Crystal record: Co2Pt2SiGe (P3m1)

Co2Pt2SiGe was modelled from Co2Ni2SiGe (P3m1; itself made from Ni2Si by substitution) by replacing Ni by Pt.

How was it computed?
Structure relaxed by PBEsol in the program VASP. Also run on that structure: SCAN (GPAW). Relaxed separately: the machine-learned potential PET-OMat-S.

Computing times, on virtual CPUs of a shared server
Method | k-points | One run
PBEsol (VASP) | 12×12×8 | not given
SCAN (GPAW) | 12×12×8 | 11 min on 8 CPUs
PET-OMat-S | n/a | under 1 s on 1 CPU
One run is the wall time to compute the 6-atom cell from scratch, at fixed geometry with those k-points, plus any analysis of its bands, orbitals and charges, which differs between methods.

The density of states is a broadened average over interpolated bands, and can be 20% or more from the value at the Fermi level itself. The spins were started parallel, and another order may lie lower.

Where are the atoms?
The crystal is trigonal (P3m1). Its primitive cell in POSCAR format:
Co2Pt2SiGe
1.0
3.9269 0 0
-1.9634 3.4008 0
0 0 6.0087
Si Co Pt Ge
1 2 2 1
Direct
0 0 0.2754
0.6667 0.3333 0.2232
0.3333 0.6667 0.0039
0 0 0.7071
0.3333 0.6667 0.4428
0.6667 0.3333 0.8475

What is known of its stability?
At 0 K, PET-OMat-S finds no imaginary vibration in a supercell of 48 atoms.

What does the calculation predict?
Property | PBEsol | PET-OMat-S | SCAN
Formation energy (eV/atom) | −0.348 | −0.300 | n/a
Spin moment per atom (μB) | 0.18 | n/a | 0.37
Volume per atom (Å³) | 13.37 | 14.00 | n/a
Bulk modulus (GPa) | n/a | 157 | n/a
Density of states at E_F (states/eV per atom) | 0.68 | n/a | 0.42

It has no band gap in PBEsol, and the states at the Fermi level are mainly Co d. Local-orbital PBE in the program CP2K has no result, as it didn't converge within the allowed steps.